Crystal record: PbTa2SiC2Ge2 (P2)

This crystal was derived from SnSi3C2Ge2 (Cmm2; itself made from SiC by substitution) by replacing Sn by Pb, then replacing 66.7% of the Si by Ta in an ordered pattern.

Structure relaxed by PBE in the program VASP. Relaxed separately: the machine-learned potential PET-MAD-S 1.6.

Computing times, on virtual CPUs of a shared server
Method | k-points | One run
PBE (VASP) | 8×8×7 | 2.7 min on 4 CPUs
PET-MAD-S 1.6 | n/a | under 1 s on 1 CPU
One run is the wall time to compute the 8-atom cell from scratch, at fixed geometry with those k-points, plus any analysis of its bands, orbitals and charges, which differs between methods.

The density of states is a broadened average over interpolated bands, and can be 20% or more from the value at the Fermi level itself. The formation energy's elemental references include diamond-cubic C. A review of the runs doubts the density of states, as the average over energy may be far from the value at the Fermi level itself, and can even change the other way.

The crystal is monoclinic (P2). Its primitive cell in POSCAR format:
PbTa2SiC2Ge2
1.0
0 4.2814 -3.1772
0 -4.2122 -3.0948
-5.8057 0 0
C Si Ta Ge Pb
2 1 2 2 1
Direct
0.823 0.215 0.0141
0.1771 0.785 0.0141
0 0.5 0.2093
0.5 0 0.1893
0 0 0.8141
0.7428 0.7225 0.4411
0.2572 0.2775 0.4411
0.5 0.5 0.8768

Method | Formation energy (eV/atom) | Volume per atom (Å³) | Bulk modulus (GPa) | Density of states within 0.4 eV of E_F (states/eV per atom)
PBE | 0.431 | 19.33 | n/a | 0.31
PET-MAD-S 1.6 | 0.395 | 19.01 | 96 | n/a

It has no band gap in PBE.

At 0 K, PET-MAD-S 1.6 finds a vibration that is very soft or unstable. In PBE it is unstable against its elements.